Relaxed structures: Li3Al2GaO6

Films of Li3Al2GaO6 with (010) faces were cut to different thicknesses. Each has the bulk's composition, and bare surfaces. Indices refer to the conventional cell of the ordered crystal (C2/m). On the hexagonal axes of the simpler crystal in which Ga and Al aren't told apart, (010) is of the type {11-20}. The in-plane lattice was held at the bulk's, and all atoms relaxed.

Li3Al2GaO6 (C2/m), relaxed in r2SCAN:
{"group": "C2/m", "cell": {"a": 4.911, "b": 8.507, "c": 5.025, "beta": 109.02}, "sites": [["Al", "4h", 0, 0.3333, 0.5], ["Ga", "2c", 0, 0, 0.5], ["Li", "2b", 0, 0.5, 0], ["Li", "4g", 0, 0.1678, 0], ["O", "4i", 0.2294, 0.5, 0.719], ["O", "8j", 0.2444, 0.1717, 0.7179]]}

Li3Al2GaO6 (C2/m), relaxed in r2SCAN+D4:
{"group": "C2/m", "cell": {"a": 4.899, "b": 8.485, "c": 5.001, "beta": 109.07}, "sites": [["Al", "4h", 0, 0.3333, 0.5], ["Ga", "2c", 0, 0, 0.5], ["Li", "2b", 0, 0.5, 0], ["Li", "4g", 0, 0.1677, 0], ["O", "4i", 0.2297, 0.5, 0.7201], ["O", "8j", 0.2448, 0.1717, 0.7189]]}

The (010) surface of Li3Al2GaO6 (C2/m), 4.3 Å film, relaxed in r2SCAN:
12
Lattice="5.0248 0.0012 0 -1.6019 4.6427 0 0 0 15.9302" pbc="T T F"
O 1.146 1.059 6.514
O 2.277 3.585 6.514
Li -0.801 2.321 6.614
Al 2.512 0.001 6.716
Li 0 0 7.965
O 3.336 1.154 7.965
Ga 1.711 2.322 7.965
O 0.087 3.49 7.965
Al 2.512 0.001 9.214
Li -0.801 2.321 9.316
O 1.146 1.059 9.416
O 2.277 3.585 9.416

The (010) surface of Li3Al2GaO6 (C2/m), 4.3 Å film, relaxed in r2SCAN+D4:
12
Lattice="5.0007 -0.003 0 -1.5981 4.6312 0 0 0 15.9302" pbc="T T F"
O 1.134 1.056 6.513
O 2.269 3.572 6.513
Li -0.799 2.316 6.61
Al 2.5 -0.002 6.715
Li 0 0 7.965
O 3.322 1.148 7.965
Ga 1.701 2.314 7.965
O 0.081 3.48 7.965
Al 2.5 -0.002 9.215
Li -0.799 2.316 9.32
O 1.134 1.056 9.418
O 2.269 3.572 9.418

The (010) surface of Li3Al2GaO6 (C2/m), 8.5 Å film, relaxed in r2SCAN:
24
Lattice="5.0248 0.0012 0 -1.6019 4.6427 0 0 0 20.1932" pbc="T T F"
O 1.128 1.04 6.503
O 2.295 3.604 6.503
Li -0.801 2.321 6.671
Al 2.512 0.001 6.8
Li 0 0 7.848
Ga 1.711 2.322 7.824
O 3.298 1.129 7.991
O 0.125 3.514 7.991
O 1.03 1.174 9.401
Li -0.801 2.321 9.436
O 2.393 3.47 9.401
Al 2.512 0.001 9.475
Al 1.711 2.322 10.718
Li 0 0 10.757
O 3.194 1.149 10.792
O 0.229 3.495 10.792
O 0.926 1.193 12.203
O 2.497 3.451 12.203
Li -0.801 2.321 12.345
Ga 2.512 0.001 12.369
Al 1.711 2.322 13.393
Li 0 0 13.523
O 3.096 1.283 13.69
O 0.327 3.361 13.69

The (010) surface of Li3Al2GaO6 (C2/m), 8.5 Å film, relaxed in r2SCAN+D4:
24
Lattice="5.0007 -0.003 0 -1.5981 4.6312 0 0 0 20.1932" pbc="T T F"
O 1.117 1.037 6.506
O 2.286 3.591 6.506
Li -0.799 2.316 6.669
Al 2.5 -0.002 6.802
Ga 1.701 2.314 7.83
Li 0 0 7.859
O 3.285 1.124 7.995
O 0.118 3.505 7.995
O 1.019 1.169 9.403
Li -0.799 2.316 9.436
O 2.383 3.459 9.403
Al 2.5 -0.002 9.474
Al 1.701 2.314 10.719
Li 0 0 10.757
O 3.182 1.144 10.79
O 0.22 3.484 10.79
O 0.917 1.189 12.198
O 2.486 3.439 12.198
Li -0.799 2.316 12.335
Ga 2.5 -0.002 12.363
Al 1.701 2.314 13.391
Li 0 0 13.524
O 3.085 1.276 13.687
O 0.318 3.353 13.687

The (010) surface of Li3Al2GaO6 (C2/m), 12.8 Å film, relaxed in r2SCAN:
36
Lattice="5.0248 0.0012 0 -1.6019 4.6427 0 0 0 24.4562" pbc="T T F"
O 1.128 1.044 6.511
O 2.295 3.599 6.511
Li -0.801 2.321 6.67
Al 2.512 0.001 6.794
Li 0 0 7.849
Ga 1.711 2.322 7.848
O 3.301 1.125 7.988
O 0.122 3.519 7.988
Al 2.512 0.001 9.448
O 1.04 1.181 9.419
Li -0.801 2.321 9.418
O 2.382 3.463 9.419
Li 0 0 10.778
O 3.227 1.14 10.775
Al 1.711 2.322 10.792
O 0.195 3.504 10.775
Ga 2.512 0.001 12.228
O 0.987 1.256 12.228
Li -0.801 2.321 12.228
O 2.436 3.388 12.228
Li 0 0 13.678
O 3.227 1.14 13.681
Al 1.711 2.322 13.665
O 0.195 3.504 13.681
Al 2.512 0.001 15.008
O 1.04 1.181 15.037
Li -0.801 2.321 15.038
O 2.382 3.463 15.037
O 3.301 1.125 16.468
O 0.122 3.519 16.468
Li 0 0 16.607
Ga 1.711 2.322 16.608
Al 2.512 0.001 17.663
Li -0.801 2.321 17.787
O 1.128 1.044 17.945
O 2.295 3.599 17.945

The (010) surface of Li3Al2GaO6 (C2/m), 12.8 Å film, relaxed in r2SCAN+D4:
36
Lattice="5.0007 -0.003 0 -1.5981 4.6312 0 0 0 24.4562" pbc="T T F"
O 1.116 1.041 6.52
O 2.286 3.587 6.52
Li -0.799 2.316 6.674
Al 2.5 -0.002 6.801
Li 0 0 7.865
Ga 1.701 2.314 7.859
O 3.288 1.12 7.998
O 0.115 3.509 7.998
O 1.029 1.175 9.425
Li -0.799 2.316 9.425
O 2.373 3.453 9.425
Al 2.5 -0.002 9.453
Li 0 0 10.784
O 3.215 1.135 10.779
Al 1.701 2.314 10.795
O 0.187 3.493 10.779
Ga 2.5 -0.002 12.228
O 0.976 1.25 12.228
Li -0.799 2.316 12.228
O 2.427 3.378 12.228
Li 0 0 13.672
O 3.215 1.135 13.678
Al 1.701 2.314 13.661
O 0.187 3.493 13.678
Al 2.5 -0.002 15.003
O 1.029 1.175 15.031
Li -0.799 2.316 15.031
O 2.373 3.453 15.031
O 3.288 1.12 16.458
O 0.115 3.509 16.458
Li 0 0 16.591
Ga 1.701 2.314 16.597
Al 2.5 -0.002 17.655
Li -0.799 2.316 17.782
O 1.116 1.041 17.936
O 2.286 3.587 17.936
